Computed properties of GaAl6As6Bi (R3m)

GaAl6As6Bi was derived from GaAl6As6Sb (R3m; itself made from AlAs by substitution) by replacing Sb by Bi.

Structure relaxed by PBE in the program VASP. Relaxed separately: the machine-learned potential MACE-MPA-0.

Computing times, on virtual CPUs of a shared server
Method | k-points | One run
PBE (VASP) | 8×8×8 | 2.2 min on 16 CPUs
MACE-MPA-0 | n/a | under 1 s on 1 CPU
One run is the wall time to compute the 14-atom cell from scratch, at fixed geometry with those k-points, plus any analysis of its bands, orbitals and charges, which differs between methods.

The density of states is a broadened average over interpolated bands, and can be 20% or more from the value at the Fermi level itself.

data_GaAl6As6Bi
_symmetry_space_group_name_H-M 'R3m'
_symmetry_Int_Tables_number 160
_cell_length_a 4.121
_cell_length_b 4.121
_cell_length_c 70.875
_cell_angle_alpha 90
_cell_angle_beta 90
_cell_angle_gamma 120
loop_
_atom_site_label
_atom_site_fract_x
_atom_site_fract_y
_atom_site_fract_z
Al1 0 0 0.7169
Al2 0 0 0.4298
Al3 0 0 0.1428
Al4 0 0 0.8558
Al5 0 0 0.5688
Al6 0 0 0.2817
Ga1 0 0 0.0038
As1 0 0 0.6818
As2 0 0 0.3947
As3 0 0 0.1078
As4 0 0 0.8207
As5 0 0 0.5337
As6 0 0 0.2467
Bi1 0 0 0.9649

Method | Formation energy (eV/atom) | Volume per atom (Å³) | Bulk modulus (GPa) | Density of states within 0.4 eV of E_F (states/eV per atom)
PBE | −0.361 | 24.82 | n/a | 0.05
MACE-MPA-0 | −0.372 | 24.53 | 71 | n/a

It has no band gap in PBE.

At 0 K, MACE-MPA-0 finds no imaginary vibration in a supercell of 56 atoms.